Relaxed structures: BiSBr

In BiSBr, every S atom was replaced by O, Se or Te. Each began in the structure of BiSBr, and the atoms and the lattice relaxed within its symmetry.

BiSBr (Pnma), relaxed in rVV10:
{"group": "Pnma", "cell": {"a": 8.295, "b": 4.125, "c": 9.875}, "sites": [["Bi", "4c", 0.1399, 0.75, 0.1323], ["Br", "4c", 0.0089, 0.75, 0.6708], ["S", "4c", 0.1671, 0.25, 0.9466]]}

BiOBr (Pnma), relaxed in r2SCAN+D3(BJ):
{"group": "Pnma", "cell": {"a": 7.349, "b": 3.885, "c": 9.177}, "sites": [["Bi", "4c", 0.1749, 0.75, 0.0764], ["Br", "4c", 0.0471, 0.25, 0.328], ["O", "4c", 0.1149, 0.25, 0.9623]]}

BiOBr (Pnma), relaxed in rVV10:
{"group": "Pnma", "cell": {"a": 7.413, "b": 3.944, "c": 9.293}, "sites": [["Bi", "4c", 0.1759, 0.75, 0.0784], ["Br", "4c", 0.0437, 0.25, 0.3292], ["O", "4c", 0.1179, 0.25, 0.9613]]}

BiSeBr (Pnma), relaxed in r2SCAN+D3(BJ):
{"group": "Pnma", "cell": {"a": 8.288, "b": 4.116, "c": 10.54}, "sites": [["Bi", "4c", 0.129, 0.75, 0.1333], ["Br", "4c", 0.0212, 0.75, 0.6879], ["Se", "4c", 0.1817, 0.25, 0.9526]]}

BiSeBr (Pnma), relaxed in rVV10:
{"group": "Pnma", "cell": {"a": 8.301, "b": 4.182, "c": 10.62}, "sites": [["Bi", "4c", 0.1353, 0.75, 0.1327], ["Br", "4c", 0.0181, 0.75, 0.6845], ["Se", "4c", 0.1849, 0.25, 0.9496]]}

BiTeBr (Pnma), relaxed in r2SCAN+D3(BJ):
{"group": "Pnma", "cell": {"a": 7.554, "b": 4.217, "c": 12.693}, "sites": [["Bi", "4c", 0.1257, 0.75, 0.1263], ["Br", "4c", 0.0457, 0.75, 0.7272], ["Te", "4c", 0.2325, 0.25, 0.968]]}

BiTeBr (Pnma), relaxed in rVV10:
{"group": "Pnma", "cell": {"a": 7.493, "b": 4.271, "c": 12.864}, "sites": [["Bi", "4c", 0.1343, 0.75, 0.125], ["Br", "4c", 0.0361, 0.75, 0.7234], ["Te", "4c", 0.2394, 0.25, 0.9651]]}

BiSeBr (Pnma), held on the lattice of BiSBr, relaxed in r2SCAN+D3(BJ):
{"group": "Pnma", "cell": {"a": 8.242, "b": 4.06, "c": 9.856}, "sites": [["Bi", "4c", 0.1405, 0.75, 0.1377], ["Br", "4c", 0.0133, 0.75, 0.6716], ["Se", "4c", 0.1761, 0.25, 0.9433]]}

BiSeBr (Pnma), held on the lattice of BiSBr, relaxed in rVV10:
{"group": "Pnma", "cell": {"a": 8.295, "b": 4.125, "c": 9.875}, "sites": [["Bi", "4c", 0.1456, 0.75, 0.1376], ["Br", "4c", 0.0112, 0.75, 0.6679], ["Se", "4c", 0.1776, 0.25, 0.9405]]}
